Crystal record: PdAuAgIn (R-3m)

The starting structure is that of Pd2AuIn (Fm-3m), with 1/2 of the Pd replaced by Ag in one ordered arrangement.

Method
PBE: plane-wave DFT, gave the structure
MACE-MPA-0: machine-learned potential, relaxed for itself

Computing times, on virtual CPUs of a shared Intel Xeon (Granite Rapids) server
Method | k-points | One run
PBE | 10×10×10 | 4.4 min on 1 CPU
r2SCAN | 10×10×10 | 3.1 min on 1 CPU
MACE-MPA-0 | n/a | under 1 s on 1 CPU
One run is the wall time to compute the 8-atom cell from scratch, at fixed geometry with those k-points, plus any analysis of its bands, orbitals and charges, which differs between methods.

A machine-learned potential finds that this structure, once disturbed, distorts and gains at least 34 meV per atom. The density of states is a broadened average over interpolated bands, and can be 20% or more from the value at the Fermi level itself.

Structure
The crystal is trigonal (R-3m). Its primitive cell in extended XYZ format, in Å:
8
Lattice="-4.6643 0 0 2.3321 -4.0394 0 2.3321 1.3465 7.6457" pbc="T T T"
Pd 0 0 2.859
Pd 0 -2.693 4.787
Ag -2.332 -1.346 0.973
Ag 2.332 -1.346 6.673
In 0 0 0
In 2.332 -1.346 3.823
Au 0 -2.693 1.933
Au 0 0 5.713

Properties
Formation energy (eV/atom): PBE gives −0.218, MACE-MPA-0 gives −0.228
Volume per atom (Å³): PBE gives 18.01, MACE-MPA-0 gives 18.06
Density of states at E_F (states/eV per atom): PBE gives 0.31

It has no band gap in PBE.

Stability
At 0 K, MACE-MPA-0 finds almost no stiffness against one strain.